Crystal record: Ti4S4Te3Se (P3m1)

This crystal was built from HfSSe (P3m1) by replacing Hf by Ti, then replacing 75% of the Se by Te in an ordered pattern.

The DFT code relaxed the cell in PBE+D3(BJ), with the DFT code's soft PAW datasets, plane waves to 420 eV, Gaussian smearing of 0.1 eV.

Computing times, on virtual CPUs of a shared Intel Xeon (Granite Rapids) server
Method | k-points | One run
PBE+D3(BJ) | 6×6×6 | 2.4 min on 1 CPU
One run is the wall time to compute the 12-atom cell from scratch, at fixed geometry with those k-points, plus any analysis of its bands, orbitals and charges, which differs between methods.

The density of states is a broadened average over interpolated bands, and can be 20% or more from the value at the Fermi level itself. The formation energy's elemental references include the S8 molecule.

Property | PBE+D3(BJ)
Formation energy (eV/atom) | −1.139
Volume per atom (Å³) | 21.23
Density of states within 0.4 eV of E_F (states/eV per atom) | 0.42

It has no band gap in PBE+D3(BJ), and the states at the Fermi level are mainly Ti d.

The crystal is trigonal, P3m1 (No. 156), with a = 6.959 Å, c = 6.074 Å. Its sites are S 1a (0, 0, 0.765), 3d (0.5009, 0.0017, 0.754); Te 3d (0.3316, 0.1658, 0.284); Se 1b (1/3, 2/3, 0.241); Ti 3d (0.1704, 0.3408, 0.971), 1c (2/3, 1/3, 0.970).